Relaxed structures: B4PAs2Sb

In B4PAs2Sb, one P atom in 8 was replaced by N, Si or S. All runs used one cell of 64 atoms, in which the atoms and the lattice relaxed.

B4PAs2Sb (Pmm2), relaxed in r2SCAN+D3(BJ):
{"group": "Pmm2", "cell": {"a": 3.4, "b": 3.403, "c": 9.676}, "sites": [["As", "1a", 0, 0, 0.4905], ["As", "1d", 0.5, 0.5, 0.2455], ["B", "1b", 0, 0.5, 0.3678], ["B", "1b", 0, 0.5, 0.8996], ["B", "1c", 0.5, 0, 0.1218], ["B", "1c", 0.5, 0, 0.611], ["P", "1a", 0, 0, 0.0093], ["Sb", "1d", 0.5, 0.5, 0.7544]]}

B4PAs2Sb (Pmm2), relaxed in HSE06:
{"group": "Pmm2", "cell": {"a": 3.404, "b": 3.406, "c": 9.686}, "sites": [["As", "1b", 0, 0.5, 0.2455], ["As", "1c", 0.5, 0, 0.4907], ["B", "1a", 0, 0, 0.1217], ["B", "1a", 0, 0, 0.6113], ["B", "1d", 0.5, 0.5, 0.3679], ["B", "1d", 0.5, 0.5, 0.8992], ["P", "1c", 0.5, 0, 0.0092], ["Sb", "1b", 0, 0.5, 0.7545]]}

N substituting for P in B4PAs2Sb (Pmm2), 1 in 8, relaxed in r2SCAN:
{"group": "Fmm2", "cell": {"a": 13.592, "b": 13.597, "c": 19.342}, "sites": [["As", "4a", 0, 0, 0.2545], ["As", "4a", 0, 0, 0.7548], ["As", "8b", 0.25, 0.25, 0.2548], ["As", "8c", 0, 0.2493, 0.2545], ["As", "8d", 0.2494, 0, 0.755], ["As", "16e", 0.1219, 0.1236, 0.8791], ["As", "16e", 0.1254, 0.1249, 0.3774], ["B", "8c", 0, 0.1064, 0.0427], ["B", "8c", 0, 0.1245, 0.3162], ["B", "8c", 0, 0.1257, 0.8158], ["B", "8c", 0, 0.1278, 0.5509], ["B", "8d", 0.1086, 0, 0.9455], ["B", "8d", 0.1248, 0, 0.6946], ["B", "8d", 0.126, 0, 0.1947], ["B", "8d", 0.1272, 0, 0.439], ["B", "16e", 0.1239, 0.2483, 0.1936], ["B", "16e", 0.1248, 0.2499, 0.9389], ["B", "16e", 0.2484, 0.1237, 0.8172], ["B", "16e", 0.2499, 0.1252, 0.5505], ["N", "4a", 0, 0, 0.9939], ["P", "4a", 0, 0, 0.4957], ["P", "8b", 0.25, 0.25, 0.4953], ["P", "8c", 0, 0.2449, 0.9944], ["P", "8d", 0.2455, 0, 0.9964], ["Sb", "16e", 0.1228, 0.1223, 0.1205], ["Sb", "16e", 0.1253, 0.1254, 0.623]]}

N substituting for P in B4PAs2Sb (Pmm2), 1 in 8, relaxed in PBEsol:
{"group": "Fmm2", "cell": {"a": 13.533, "b": 13.539, "c": 19.261}, "sites": [["As", "4a", 0, 0, 0.2545], ["As", "4a", 0, 0, 0.7549], ["As", "8b", 0.25, 0.25, 0.2549], ["As", "8c", 0, 0.2492, 0.2546], ["As", "8d", 0.2494, 0, 0.7551], ["As", "16e", 0.1219, 0.1234, 0.8794], ["As", "16e", 0.1254, 0.1249, 0.3775], ["B", "8c", 0, 0.1054, 0.0418], ["B", "8c", 0, 0.1245, 0.3163], ["B", "8c", 0, 0.1257, 0.8158], ["B", "8c", 0, 0.1281, 0.5506], ["B", "8d", 0.1076, 0, 0.9461], ["B", "8d", 0.1248, 0, 0.6946], ["B", "8d", 0.126, 0, 0.1947], ["B", "8d", 0.1274, 0, 0.4393], ["B", "16e", 0.1239, 0.2481, 0.1936], ["B", "16e", 0.1248, 0.2499, 0.9391], ["B", "16e", 0.2482, 0.1237, 0.8174], ["B", "16e", 0.2499, 0.1252, 0.5502], ["N", "4a", 0, 0, 0.9937], ["P", "4a", 0, 0, 0.4957], ["P", "8b", 0.25, 0.25, 0.4952], ["P", "8c", 0, 0.2444, 0.9945], ["P", "8d", 0.2451, 0, 0.9963], ["Sb", "16e", 0.1225, 0.1223, 0.1202], ["Sb", "16e", 0.1253, 0.1255, 0.6229]]}

N substituting for P in B4PAs2Sb (Pmm2), 1 in 8, relaxed in r2SCAN+D3(BJ):
{"group": "Fmm2", "cell": {"a": 13.533, "b": 13.538, "c": 19.262}, "sites": [["As", "4a", 0, 0, 0.2545], ["As", "4a", 0, 0, 0.7548], ["As", "8b", 0.25, 0.25, 0.2549], ["As", "8c", 0, 0.2493, 0.2546], ["As", "8d", 0.2494, 0, 0.7551], ["As", "16e", 0.122, 0.1236, 0.8792], ["As", "16e", 0.1254, 0.1249, 0.3774], ["B", "8c", 0, 0.1064, 0.0425], ["B", "8c", 0, 0.1245, 0.3162], ["B", "8c", 0, 0.1257, 0.8158], ["B", "8c", 0, 0.1278, 0.5508], ["B", "8d", 0.1086, 0, 0.9455], ["B", "8d", 0.1248, 0, 0.6946], ["B", "8d", 0.126, 0, 0.1948], ["B", "8d", 0.1272, 0, 0.439], ["B", "16e", 0.1239, 0.2483, 0.1937], ["B", "16e", 0.1248, 0.2499, 0.9389], ["B", "16e", 0.2483, 0.1238, 0.8172], ["B", "16e", 0.2499, 0.1252, 0.5504], ["N", "4a", 0, 0, 0.9939], ["P", "4a", 0, 0, 0.4957], ["P", "8b", 0.25, 0.25, 0.4953], ["P", "8c", 0, 0.2449, 0.9945], ["P", "8d", 0.2455, 0, 0.9964], ["Sb", "16e", 0.1228, 0.1224, 0.1205], ["Sb", "16e", 0.1253, 0.1254, 0.623]]}

N substituting for P in B4PAs2Sb (Pmm2), 1 in 8, relaxed in HSE06:
{"group": "Fmm2", "cell": {"a": 13.547, "b": 13.55, "c": 19.277}, "sites": [["As", "4a", 0, 0, 0.2544], ["As", "4a", 0, 0, 0.7548], ["As", "8b", 0.25, 0.25, 0.2548], ["As", "8c", 0, 0.2492, 0.2545], ["As", "8d", 0.2494, 0, 0.755], ["As", "16e", 0.1219, 0.1235, 0.8792], ["As", "16e", 0.1254, 0.1249, 0.3774], ["B", "8c", 0, 0.1057, 0.0424], ["B", "8c", 0, 0.1245, 0.3162], ["B", "8c", 0, 0.1257, 0.8157], ["B", "8c", 0, 0.1279, 0.5509], ["B", "8d", 0.1078, 0, 0.9459], ["B", "8d", 0.1248, 0, 0.6945], ["B", "8d", 0.126, 0, 0.1946], ["B", "8d", 0.1273, 0, 0.4391], ["B", "16e", 0.1239, 0.2482, 0.1935], ["B", "16e", 0.1248, 0.2499, 0.939], ["B", "16e", 0.2483, 0.1237, 0.8172], ["B", "16e", 0.2499, 0.1252, 0.5505], ["N", "4a", 0, 0, 0.994], ["P", "4a", 0, 0, 0.4958], ["P", "8b", 0.25, 0.25, 0.4953], ["P", "8c", 0, 0.2447, 0.9945], ["P", "8d", 0.2453, 0, 0.9964], ["Sb", "16e", 0.1228, 0.1223, 0.1204], ["Sb", "16e", 0.1253, 0.1255, 0.623]]}

Si substituting for P in B4PAs2Sb (Pmm2), 1 in 8, relaxed in r2SCAN:
{"group": "Fmm2", "cell": {"a": 13.667, "b": 13.677, "c": 19.45}, "sites": [["As", "4a", 0, 0, 0.2546], ["As", "4a", 0, 0, 0.7548], ["As", "8b", 0.25, 0.25, 0.2548], ["As", "8c", 0, 0.2498, 0.7548], ["As", "8d", 0.2497, 0, 0.2546], ["As", "16e", 0.125, 0.125, 0.3773], ["As", "16e", 0.1257, 0.1245, 0.8773], ["B", "8c", 0, 0.1241, 0.5498], ["B", "8c", 0, 0.1248, 0.8166], ["B", "8c", 0, 0.1251, 0.3162], ["B", "8c", 0, 0.1289, 0.051], ["B", "8d", 0.1243, 0, 0.4393], ["B", "8d", 0.1247, 0, 0.1941], ["B", "8d", 0.1251, 0, 0.6945], ["B", "8d", 0.1279, 0, 0.9386], ["B", "16e", 0.1249, 0.2499, 0.9391], ["B", "16e", 0.1255, 0.2497, 0.6948], ["B", "16e", 0.2497, 0.1254, 0.3159], ["B", "16e", 0.25, 0.1249, 0.05], ["P", "4a", 0, 0, 0.4953], ["P", "8b", 0.25, 0.25, 0.4953], ["P", "8c", 0, 0.2491, 0.4959], ["P", "8d", 0.2494, 0, 0.4947], ["Sb", "16e", 0.1246, 0.1257, 0.1227], ["Sb", "16e", 0.125, 0.1251, 0.6226], ["Si", "4a", 0, 0, 0.9957]]}

Si substituting for P in B4PAs2Sb (Pmm2), 1 in 8, relaxed in PBEsol:
{"group": "Fmm2", "cell": {"a": 13.613, "b": 13.623, "c": 19.37}, "sites": [["As", "4a", 0, 0, 0.2547], ["As", "4a", 0, 0, 0.7549], ["As", "8b", 0.25, 0.25, 0.2549], ["As", "8c", 0, 0.2497, 0.7549], ["As", "8d", 0.2497, 0, 0.2547], ["As", "16e", 0.125, 0.125, 0.3774], ["As", "16e", 0.1257, 0.1245, 0.8774], ["B", "8c", 0, 0.124, 0.5495], ["B", "8c", 0, 0.1248, 0.8166], ["B", "8c", 0, 0.1251, 0.3162], ["B", "8c", 0, 0.1293, 0.0508], ["B", "8d", 0.1243, 0, 0.4394], ["B", "8d", 0.1248, 0, 0.1941], ["B", "8d", 0.1251, 0, 0.6945], ["B", "8d", 0.1282, 0, 0.9387], ["B", "16e", 0.1249, 0.2499, 0.9392], ["B", "16e", 0.1254, 0.2497, 0.6949], ["B", "16e", 0.2497, 0.1254, 0.316], ["B", "16e", 0.25, 0.1249, 0.0497], ["P", "4a", 0, 0, 0.4952], ["P", "8b", 0.25, 0.25, 0.4952], ["P", "8c", 0, 0.249, 0.4958], ["P", "8d", 0.2493, 0, 0.4946], ["Sb", "16e", 0.1247, 0.1257, 0.1226], ["Sb", "16e", 0.125, 0.1251, 0.6225], ["Si", "4a", 0, 0, 0.9957]]}

Si substituting for P in B4PAs2Sb (Pmm2), 1 in 8, relaxed in r2SCAN+D3(BJ):
{"group": "Fmm2", "cell": {"a": 13.607, "b": 13.618, "c": 19.368}, "sites": [["As", "4a", 0, 0, 0.2546], ["As", "4a", 0, 0, 0.7549], ["As", "8b", 0.25, 0.25, 0.2548], ["As", "8c", 0, 0.2498, 0.7549], ["As", "8d", 0.2497, 0, 0.2547], ["As", "16e", 0.125, 0.125, 0.3773], ["As", "16e", 0.1257, 0.1245, 0.8773], ["B", "8c", 0, 0.1241, 0.5497], ["B", "8c", 0, 0.1248, 0.8166], ["B", "8c", 0, 0.1251, 0.3162], ["B", "8c", 0, 0.129, 0.0509], ["B", "8d", 0.1243, 0, 0.4393], ["B", "8d", 0.1248, 0, 0.1941], ["B", "8d", 0.1251, 0, 0.6945], ["B", "8d", 0.1279, 0, 0.9386], ["B", "16e", 0.1249, 0.2499, 0.9391], ["B", "16e", 0.1254, 0.2497, 0.6949], ["B", "16e", 0.2497, 0.1254, 0.316], ["B", "16e", 0.25, 0.1249, 0.0499], ["P", "4a", 0, 0, 0.4952], ["P", "8b", 0.25, 0.25, 0.4952], ["P", "8c", 0, 0.2491, 0.4959], ["P", "8d", 0.2494, 0, 0.4947], ["Sb", "16e", 0.1246, 0.1257, 0.1226], ["Sb", "16e", 0.125, 0.1251, 0.6226], ["Si", "4a", 0, 0, 0.9957]]}

Si substituting for P in B4PAs2Sb (Pmm2), 1 in 8, relaxed in HSE06:
{"group": "Fmm2", "cell": {"a": 13.619, "b": 13.639, "c": 19.394}, "sites": [["As", "4a", 0, 0, 0.2546], ["As", "4a", 0, 0, 0.7548], ["As", "8b", 0.25, 0.25, 0.2548], ["As", "8c", 0, 0.2497, 0.7548], ["As", "8d", 0.2497, 0, 0.2546], ["As", "16e", 0.125, 0.125, 0.3774], ["As", "16e", 0.1257, 0.1245, 0.8774], ["B", "8c", 0, 0.1241, 0.5498], ["B", "8c", 0, 0.1248, 0.8165], ["B", "8c", 0, 0.1251, 0.3161], ["B", "8c", 0, 0.1291, 0.051], ["B", "8d", 0.1243, 0, 0.4393], ["B", "8d", 0.1248, 0, 0.194], ["B", "8d", 0.1251, 0, 0.6944], ["B", "8d", 0.1281, 0, 0.9385], ["B", "16e", 0.1249, 0.2499, 0.9391], ["B", "16e", 0.1254, 0.2497, 0.6948], ["B", "16e", 0.2497, 0.1254, 0.3159], ["B", "16e", 0.25, 0.1249, 0.05], ["P", "4a", 0, 0, 0.4954], ["P", "8b", 0.25, 0.25, 0.4953], ["P", "8c", 0, 0.249, 0.4959], ["P", "8d", 0.2494, 0, 0.4948], ["Sb", "16e", 0.1246, 0.1258, 0.1228], ["Sb", "16e", 0.125, 0.1251, 0.6227], ["Si", "4a", 0, 0, 0.9958]]}

S substituting for P in B4PAs2Sb (Pmm2), 1 in 8, relaxed in r2SCAN:
{"group": "Fmm2", "cell": {"a": 13.691, "b": 13.725, "c": 19.331}, "sites": [["As", "4a", 0, 0, 0.2451], ["As", "4a", 0, 0, 0.7451], ["As", "8b", 0.25, 0.25, 0.2453], ["As", "8c", 0, 0.2499, 0.2452], ["As", "8d", 0.25, 0, 0.745], ["As", "16e", 0.1248, 0.1249, 0.6225], ["As", "16e", 0.1254, 0.1252, 0.1225], ["B", "8c", 0, 0.1242, 0.5606], ["B", "8c", 0, 0.1248, 0.8055], ["B", "8c", 0, 0.1249, 0.3055], ["B", "8c", 0, 0.1311, 0.0617], ["B", "8d", 0.1246, 0, 0.1834], ["B", "8d", 0.125, 0, 0.4499], ["B", "8d", 0.125, 0, 0.6836], ["B", "8d", 0.127, 0, 0.9494], ["B", "16e", 0.1247, 0.2498, 0.6837], ["B", "16e", 0.1251, 0.2496, 0.4499], ["B", "16e", 0.2498, 0.1252, 0.5607], ["B", "16e", 0.2499, 0.1247, 0.3056], ["P", "4a", 0, 0, 0.505], ["P", "8b", 0.25, 0.25, 0.0048], ["P", "8c", 0, 0.2483, 0.5045], ["P", "8d", 0.2497, 0, 0.5054], ["S", "4a", 0, 0, 0.0054], ["Sb", "16e", 0.1247, 0.1257, 0.8775], ["Sb", "16e", 0.1249, 0.1247, 0.3774]]}

S substituting for P in B4PAs2Sb (Pmm2), 1 in 8, relaxed in PBEsol:
{"group": "Fmm2", "cell": {"a": 13.642, "b": 13.651, "c": 19.25}, "sites": [["As", "4a", 0, 0, 0.2451], ["As", "4a", 0, 0, 0.745], ["As", "8b", 0.25, 0.25, 0.2451], ["As", "8c", 0, 0.2499, 0.2451], ["As", "8d", 0.2499, 0, 0.745], ["As", "16e", 0.1248, 0.1249, 0.6224], ["As", "16e", 0.1255, 0.1249, 0.1223], ["B", "8c", 0, 0.1245, 0.5606], ["B", "8c", 0, 0.1249, 0.8054], ["B", "8c", 0, 0.1249, 0.3055], ["B", "8c", 0, 0.1289, 0.0612], ["B", "8d", 0.1248, 0, 0.1835], ["B", "8d", 0.125, 0, 0.6836], ["B", "8d", 0.125, 0, 0.4502], ["B", "8d", 0.1265, 0, 0.9502], ["B", "16e", 0.1247, 0.25, 0.6835], ["B", "16e", 0.1251, 0.2497, 0.4503], ["B", "16e", 0.2497, 0.1251, 0.5606], ["B", "16e", 0.25, 0.1247, 0.8056], ["P", "4a", 0, 0, 0.5049], ["P", "8b", 0.25, 0.25, 0.0048], ["P", "8c", 0, 0.2488, 0.5045], ["P", "8d", 0.2496, 0, 0.5054], ["S", "4a", 0, 0, 0.0053], ["Sb", "16e", 0.1247, 0.1255, 0.8777], ["Sb", "16e", 0.1249, 0.1248, 0.3775]]}

S substituting for P in B4PAs2Sb (Pmm2), 1 in 8, relaxed in r2SCAN+D3(BJ):
{"group": "Fmm2", "cell": {"a": 13.627, "b": 13.664, "c": 19.251}, "sites": [["As", "4a", 0, 0, 0.2451], ["As", "4a", 0, 0, 0.7451], ["As", "8b", 0.25, 0.25, 0.2453], ["As", "8c", 0, 0.2499, 0.2452], ["As", "8d", 0.25, 0, 0.745], ["As", "16e", 0.1248, 0.1249, 0.6225], ["As", "16e", 0.1254, 0.1252, 0.1225], ["B", "8c", 0, 0.1242, 0.5606], ["B", "8c", 0, 0.1249, 0.8054], ["B", "8c", 0, 0.1249, 0.3054], ["B", "8c", 0, 0.1307, 0.0615], ["B", "8d", 0.1246, 0, 0.1834], ["B", "8d", 0.125, 0, 0.6836], ["B", "8d", 0.125, 0, 0.45], ["B", "8d", 0.1265, 0, 0.9497], ["B", "16e", 0.1247, 0.2499, 0.6836], ["B", "16e", 0.1251, 0.2496, 0.45], ["B", "16e", 0.2498, 0.1252, 0.5607], ["B", "16e", 0.25, 0.1247, 0.3056], ["P", "4a", 0, 0, 0.5051], ["P", "8b", 0.25, 0.25, 0.0048], ["P", "8c", 0, 0.2483, 0.5046], ["P", "8d", 0.2498, 0, 0.5055], ["S", "4a", 0, 0, 0.0055], ["Sb", "16e", 0.1246, 0.1256, 0.8776], ["Sb", "16e", 0.1249, 0.1247, 0.3774]]}

S substituting for P in B4PAs2Sb (Pmm2), 1 in 8, relaxed in HSE06:
{"group": "Fmm2", "cell": {"a": 13.644, "b": 13.687, "c": 19.248}, "sites": [["As", "4a", 0, 0, 0.2452], ["As", "4a", 0, 0, 0.7451], ["As", "8b", 0.25, 0.25, 0.2453], ["As", "8c", 0, 0.2499, 0.2453], ["As", "8d", 0.2499, 0, 0.7451], ["As", "16e", 0.1248, 0.1249, 0.6224], ["As", "16e", 0.1255, 0.125, 0.1224], ["B", "8c", 0, 0.1244, 0.5605], ["B", "8c", 0, 0.1249, 0.8056], ["B", "8c", 0, 0.1249, 0.3056], ["B", "8c", 0, 0.1294, 0.0611], ["B", "8d", 0.1247, 0, 0.1834], ["B", "8d", 0.125, 0, 0.6835], ["B", "8d", 0.1251, 0, 0.4499], ["B", "8d", 0.1261, 0, 0.9498], ["B", "16e", 0.1247, 0.2499, 0.6835], ["B", "16e", 0.1251, 0.2496, 0.45], ["B", "16e", 0.2498, 0.1252, 0.5605], ["B", "16e", 0.25, 0.1246, 0.3058], ["P", "4a", 0, 0, 0.505], ["P", "8b", 0.25, 0.25, 0.0048], ["P", "8c", 0, 0.2486, 0.5044], ["P", "8d", 0.2497, 0, 0.5056], ["S", "4a", 0, 0, 0.0055], ["Sb", "16e", 0.1246, 0.1257, 0.8777], ["Sb", "16e", 0.1249, 0.1248, 0.3776]]}
